Computed properties of W2ReS5Te (Cm)

W2ReS5Te was derived from W2MoS5Te (Cm; itself made from WS2 by substitution) by replacing Mo by Re.

Method
The geometry is from r2SCAN+D3(BJ) (our DFT code, 500 eV cutoff) under symmetry constraints. Single-point runs followed with the hybrid HSE06+D3(BJ) (our DFT code) and LDA (VASP). Values from rVV10 (our DFT code) follow a separate relaxation.

Computing times, on virtual CPUs of a shared AMD EPYC server
Method | k-points | One run
r2SCAN+D3(BJ) (our DFT code) | 9×5×9 | 3.1 min on 1 CPU
r2SCAN+D3(BJ) (VASP) | 9×5×9 | not given
rVV10 (our DFT code) | 9×5×9 | 1.7 min on 1 CPU
LDA (VASP) | 9×5×9 | not given
MS1 (VASP) | 9×5×9 | not given
LAK (VASP) | 9×5×9 | not given
HSE06+D3(BJ) (our DFT code) | 9×5×9 | 3.4 min on 8 CPUs
One run is the wall time to compute the 9-atom cell from scratch, at fixed geometry with those k-points, plus any analysis of its bands, orbitals and charges, which differs between methods.

The formation energy's elemental references include the S8 molecule. HSE06+D3(BJ) tends to make a metal's bands too wide and its moments too large, so a GGA is often nearer to measurement. The density of states is a broadened average over interpolated bands, and can be 20% or more from the value at the Fermi level itself.

Structure
The crystal is monoclinic (Cm). Its primitive cell in extended XYZ format, in Å:
9
Lattice="0 3.2716 0 -3.1454 0 6.7793 7.9043 -1.6358 0.0064" pbc="T T T"
S 6.121 0 0.11
S -0.267 0 2.447
S 2.299 0 0.702
S 1.366 1.636 4.702
S 3.812 1.636 2.917
Re 3.089 0 4.503
Te -2.15 1.636 4.932
W 1.509 1.636 2.3
W -0.013 0 0.074

Properties
Property | Method and value
Formation energy (eV/atom) | r2SCAN+D3(BJ) gives −0.640, rVV10 gives −0.551
Volume per atom (Å³) | r2SCAN+D3(BJ) gives 19.49, rVV10 gives 20.12
Density of states at E_F (states/eV per atom) | r2SCAN+D3(BJ) gives 0.47, HSE06+D3(BJ) gives 0.24, rVV10 gives 0.57, LDA gives 0.53

It has no band gap in r2SCAN+D3(BJ), and the states at the Fermi level are mainly Re d and W d. It has none in HSE06+D3(BJ) either.